Relaxed structures: SnMgO2

In SnMgO2 at 3 GPa, every O atom was replaced by S or Se. Each began in the structure of SnMgO2, and the atoms and the lattice relaxed at 3 GPa within its symmetry.

SnMgO2 (P4mm), at 3 GPa, relaxed in PBE+D3(BJ) (VASP):
{"group": "P4mm", "cell": {"a": 3.835, "c": 4.19}, "sites": [["Mg", "1a", 0, 0, 0.1616], ["O", "2c", 0, 0.5, 0.0327], ["Sn", "1b", 0.5, 0.5, 0.7731]]}

SnMgS2 (P4mm), at 3 GPa, relaxed in PBE+D3(BJ) (VASP):
{"group": "P4mm", "cell": {"a": 4.801, "c": 3.67}, "sites": [["Mg", "1a", 0, 0, 0.1905], ["S", "2c", 0, 0.5, 0.0605], ["Sn", "1b", 0.5, 0.5, 0.6885]]}

SnMgSe2 (P4mm), at 3 GPa, relaxed in PBE+D3(BJ) (VASP):
{"group": "P4mm", "cell": {"a": 4.999, "c": 3.67}, "sites": [["Mg", "1a", 0, 0, 0.2521], ["Se", "2c", 0, 0.5, 0.0464], ["Sn", "1b", 0.5, 0.5, 0.6552]]}
